Relaxed structures: Ca2AgCu4As3

In Ca2AgCu4As3, one As atom in 9 (4-fold site) was replaced by Si, Se or Te. All runs used one cell of 30 atoms, in which the atoms and the lattice relaxed.

Ca2AgCu4As3 (C222), relaxed in r2SCAN:
{"group": "C222", "cell": {"a": 5.815, "b": 5.821, "c": 10.412}, "sites": [["Ag", "2c", 0, 0.5, 0.5], ["As", "2d", 0, 0, 0.5], ["As", "4k", 0.25, 0.25, 0.8653], ["Ca", "4k", 0.25, 0.25, 0.2392], ["Cu", "2a", 0, 0, 0], ["Cu", "2b", 0, 0.5, 0], ["Cu", "4k", 0.25, 0.25, 0.6415]]}

Ca2AgCu4As3 (C222), relaxed in PBEsol:
{"group": "C222", "cell": {"a": 5.732, "b": 5.745, "c": 10.418}, "sites": [["Ag", "2c", 0, 0.5, 0.5], ["As", "2d", 0, 0, 0.5], ["As", "4k", 0.25, 0.25, 0.8662], ["Ca", "4k", 0.25, 0.25, 0.2398], ["Cu", "2a", 0, 0, 0], ["Cu", "2b", 0, 0.5, 0], ["Cu", "4k", 0.25, 0.25, 0.6438]]}

Si substituting for As (4-fold site) in Ca2AgCu4As3 (C222), 1 in 9, relaxed in r2SCAN:
{"group": "C222", "cell": {"a": 5.809, "b": 17.485, "c": 10.354}, "sites": [["Ag", "2c", 0, 0.5, 0.5], ["Ag", "4h", 0, 0.1636, 0.5], ["As", "4h", 0, 0.3324, 0.5], ["As", "4k", 0.25, 0.25, 0.1364], ["As", "8l", 0.249, 0.4161, 0.8658], ["Ca", "4k", 0.25, 0.25, 0.757], ["Ca", "8l", 0.2487, 0.4169, 0.2394], ["Cu", "2a", 0, 0, 0], ["Cu", "2b", 0, 0.5, 0], ["Cu", "4g", 0, 0.1674, 0], ["Cu", "4g", 0, 0.3321, 0], ["Cu", "4k", 0.25, 0.25, 0.3618], ["Cu", "8l", 0.2404, 0.0789, 0.64], ["Si", "2d", 0, 0, 0.5]]}

Si substituting for As (4-fold site) in Ca2AgCu4As3 (C222), 1 in 9, relaxed in PBEsol:
{"group": "C222", "cell": {"a": 5.715, "b": 17.214, "c": 10.4}, "sites": [["Ag", "2c", 0, 0.5, 0.5], ["Ag", "4h", 0, 0.1633, 0.5], ["As", "4h", 0, 0.3331, 0.5], ["As", "4k", 0.25, 0.25, 0.1358], ["As", "8l", 0.2492, 0.416, 0.8666], ["Ca", "4k", 0.25, 0.25, 0.7568], ["Ca", "8l", 0.2485, 0.4168, 0.2398], ["Cu", "2a", 0, 0, 0], ["Cu", "2b", 0, 0.5, 0], ["Cu", "4g", 0, 0.1674, 0], ["Cu", "4g", 0, 0.3321, 0], ["Cu", "4k", 0.25, 0.25, 0.3591], ["Cu", "8l", 0.2416, 0.0792, 0.6435], ["Si", "2d", 0, 0, 0.5]]}

Si substituting for As (4-fold site) in Ca2AgCu4As3 (C222), 1 in 9, relaxed in HSE06:
{"group": "C222", "cell": {"a": 5.798, "b": 17.473, "c": 10.607}, "sites": [["Ag", "2c", 0, 0.5, 0.5], ["Ag", "4h", 0, 0.1633, 0.5], ["As", "4h", 0, 0.3331, 0.5], ["As", "4k", 0.25, 0.25, 0.1376], ["As", "8l", 0.249, 0.4159, 0.8652], ["Ca", "4k", 0.25, 0.25, 0.7627], ["Ca", "8l", 0.2483, 0.4168, 0.2335], ["Cu", "2a", 0, 0, 0], ["Cu", "2b", 0, 0.5, 0], ["Cu", "4g", 0, 0.1674, 0], ["Cu", "4g", 0, 0.3321, 0], ["Cu", "4k", 0.25, 0.25, 0.3592], ["Cu", "8l", 0.2383, 0.0782, 0.644], ["Si", "2d", 0, 0, 0.5]]}

Se substituting for As (4-fold site) in Ca2AgCu4As3 (C222), 1 in 9, relaxed in r2SCAN:
{"group": "C222", "cell": {"a": 5.849, "b": 17.522, "c": 10.399}, "sites": [["Ag", "2c", 0, 0.5, 0.5], ["Ag", "4h", 0, 0.1675, 0.5], ["As", "4h", 0, 0.3337, 0.5], ["As", "4k", 0.25, 0.25, 0.1334], ["As", "8l", 0.2489, 0.0826, 0.8655], ["Ca", "4k", 0.25, 0.25, 0.7642], ["Ca", "8l", 0.2487, 0.0839, 0.2379], ["Cu", "2a", 0, 0, 0], ["Cu", "2b", 0, 0.5, 0], ["Cu", "4g", 0, 0.1661, 0], ["Cu", "4g", 0, 0.3341, 0], ["Cu", "4k", 0.25, 0.25, 0.358], ["Cu", "8l", 0.2354, 0.412, 0.6428], ["Se", "2d", 0, 0, 0.5]]}

Se substituting for As (4-fold site) in Ca2AgCu4As3 (C222), 1 in 9, relaxed in PBEsol:
{"group": "C222", "cell": {"a": 5.763, "b": 17.274, "c": 10.402}, "sites": [["Ag", "2c", 0, 0.5, 0.5], ["Ag", "4h", 0, 0.1677, 0.5], ["As", "4h", 0, 0.3338, 0.5], ["As", "4k", 0.25, 0.25, 0.1325], ["As", "8l", 0.249, 0.0827, 0.8663], ["Ca", "4k", 0.25, 0.25, 0.7627], ["Ca", "8l", 0.2492, 0.0839, 0.239], ["Cu", "2a", 0, 0, 0], ["Cu", "2b", 0, 0.5, 0], ["Cu", "4g", 0, 0.1662, 0], ["Cu", "4g", 0, 0.334, 0], ["Cu", "4k", 0.25, 0.25, 0.3555], ["Cu", "8l", 0.2392, 0.4131, 0.6445], ["Se", "2d", 0, 0, 0.5]]}

Se substituting for As (4-fold site) in Ca2AgCu4As3 (C222), 1 in 9, relaxed in HSE06:
{"group": "C222", "cell": {"a": 5.883, "b": 17.662, "c": 10.528}, "sites": [["Ag", "2c", 0, 0.5, 0.5], ["Ag", "4h", 0, 0.1673, 0.5], ["As", "4h", 0, 0.3349, 0.5], ["As", "4k", 0.25, 0.25, 0.1348], ["As", "8l", 0.2487, 0.0826, 0.8648], ["Ca", "4k", 0.25, 0.25, 0.7703], ["Ca", "8l", 0.249, 0.084, 0.2313], ["Cu", "2a", 0, 0, 0], ["Cu", "2b", 0, 0.5, 0], ["Cu", "4g", 0, 0.1663, 0], ["Cu", "4g", 0, 0.3339, 0], ["Cu", "4k", 0.25, 0.25, 0.3582], ["Cu", "8l", 0.2346, 0.4117, 0.6436], ["Se", "2d", 0, 0, 0.5]]}

Te substituting for As (4-fold site) in Ca2AgCu4As3 (C222), 1 in 9, relaxed in r2SCAN:
{"group": "C222", "cell": {"a": 5.863, "b": 17.556, "c": 10.471}, "sites": [["Ag", "2c", 0, 0.5, 0.5], ["Ag", "4h", 0, 0.1677, 0.5], ["As", "4h", 0, 0.3313, 0.5], ["As", "4k", 0.25, 0.25, 0.134], ["As", "8l", 0.2497, 0.0833, 0.8673], ["Ca", "4k", 0.25, 0.25, 0.7648], ["Ca", "8l", 0.2486, 0.0841, 0.2333], ["Cu", "2a", 0, 0, 0], ["Cu", "2b", 0, 0.5, 0], ["Cu", "4g", 0, 0.1674, 0], ["Cu", "4g", 0, 0.3328, 0], ["Cu", "4k", 0.25, 0.25, 0.3571], ["Cu", "8l", 0.2264, 0.4091, 0.6459], ["Te", "2d", 0, 0, 0.5]]}

Te substituting for As (4-fold site) in Ca2AgCu4As3 (C222), 1 in 9, relaxed in PBEsol:
{"group": "C222", "cell": {"a": 5.776, "b": 17.301, "c": 10.478}, "sites": [["Ag", "2c", 0, 0.5, 0.5], ["Ag", "4h", 0, 0.168, 0.5], ["As", "4h", 0, 0.3315, 0.5], ["As", "4k", 0.25, 0.25, 0.133], ["As", "8l", 0.2499, 0.0833, 0.8681], ["Ca", "4k", 0.25, 0.25, 0.764], ["Ca", "8l", 0.2484, 0.0839, 0.2345], ["Cu", "2a", 0, 0, 0], ["Cu", "2b", 0, 0.5, 0], ["Cu", "4g", 0, 0.1672, 0], ["Cu", "4g", 0, 0.3329, 0], ["Cu", "4k", 0.25, 0.25, 0.3545], ["Cu", "8l", 0.2295, 0.41, 0.6476], ["Te", "2d", 0, 0, 0.5]]}

Te substituting for As (4-fold site) in Ca2AgCu4As3 (C222), 1 in 9, relaxed in HSE06:
{"group": "C222", "cell": {"a": 5.908, "b": 17.738, "c": 10.57}, "sites": [["Ag", "2c", 0, 0.5, 0.5], ["Ag", "4h", 0, 0.1678, 0.5], ["As", "4h", 0, 0.3313, 0.5], ["As", "4k", 0.25, 0.25, 0.1347], ["As", "8l", 0.2496, 0.0831, 0.8661], ["Ca", "4k", 0.25, 0.25, 0.7714], ["Ca", "8l", 0.2479, 0.0841, 0.2275], ["Cu", "2a", 0, 0, 0], ["Cu", "2b", 0, 0.5, 0], ["Cu", "4g", 0, 0.1673, 0], ["Cu", "4g", 0, 0.3331, 0], ["Cu", "4k", 0.25, 0.25, 0.357], ["Cu", "8l", 0.2238, 0.4081, 0.6457], ["Te", "2d", 0, 0, 0.5]]}
